Relaxed structures: TaMoAs2Cl2

A uniaxial stress strained TaMoAs2Cl2 along [001]. Positive strain is tensile. Indices refer to the conventional cell of the ordered crystal (Cm). The atoms and the rest of the lattice relaxed, so that the only stress is the imposed one.

TaMoAs2Cl2 (Cm), -2.4% uniaxial strain along [001], relaxed in PBE+D3(BJ) (GPAW):
{"group": "Cm", "cell": {"a": 12.271, "b": 3.272, "c": 5.594, "beta": 103.29}, "sites": [["As", "2a", 0.1458, 0, 0.7498], ["As", "2a", 0.3519, 0, 0.0827], ["Cl", "2a", 0.1334, 0.5, 0.2319], ["Cl", "2a", 0.3679, 0.5, 0.6024], ["Mo", "2a", 0.4961, 0.5, 0.002], ["Ta", "2a", 0.0029, 0.5, 0.4972]]}

TaMoAs2Cl2 (Cm), -1.2% uniaxial strain along [001], relaxed in PBE+D3(BJ) (GPAW):
{"group": "Cm", "cell": {"a": 12.286, "b": 3.26, "c": 5.662, "beta": 103.77}, "sites": [["As", "2a", 0.1477, 0.5, 0.9188], ["As", "2a", 0.3548, 0.5, 0.2484], ["Cl", "2a", 0.1318, 0, 0.398], ["Cl", "2a", 0.3666, 0, 0.766], ["Mo", "2a", 0.0037, 0, 0.9985], ["Ta", "2a", 0.4973, 0, 0.5043]]}

TaMoAs2Cl2 (Cm), +1.2% uniaxial strain along [001], relaxed in PBE+D3(BJ) (GPAW):
{"group": "Cm", "cell": {"a": 12.302, "b": 3.241, "c": 5.799, "beta": 104.62}, "sites": [["As", "2a", 0.144, 0, 0.754], ["As", "2a", 0.353, 0, 0.0791], ["Cl", "2a", 0.1333, 0.5, 0.2374], ["Cl", "2a", 0.3686, 0.5, 0.6018], ["Mo", "2a", 0.4969, 0.5, 0.0006], ["Ta", "2a", 0.0022, 0.5, 0.4931]]}

TaMoAs2Cl2 (Cm), +2.4% uniaxial strain along [001], relaxed in PBE+D3(BJ) (GPAW):
{"group": "Cm", "cell": {"a": 12.746, "b": 3.102, "c": 5.874, "beta": 100.58}, "sites": [["As", "2a", 0.144, 0, 0.7374], ["As", "2a", 0.3562, 0, 0.1074], ["Cl", "2a", 0.1275, 0.5, 0.2176], ["Cl", "2a", 0.3723, 0.5, 0.6206], ["Mo", "2a", 0.4991, 0.5, 0.9987], ["Ta", "2a", 0.499, 0, 0.4844]]}

TaMoAs2Cl2 (Cm), +2.4% uniaxial strain along [001], other dimensions held, relaxed in PBE+D3(BJ) (GPAW):
{"group": "Cm", "cell": {"a": 12.313, "b": 3.249, "c": 5.87, "beta": 104.53}, "sites": [["As", "2a", 0.143, 0, 0.7526], ["As", "2a", 0.3539, 0, 0.0802], ["Cl", "2a", 0.1327, 0.5, 0.2366], ["Cl", "2a", 0.3692, 0.5, 0.6036], ["Mo", "2a", 0.4972, 0.5, 0.0006], ["Ta", "2a", 0.002, 0.5, 0.4923]]}
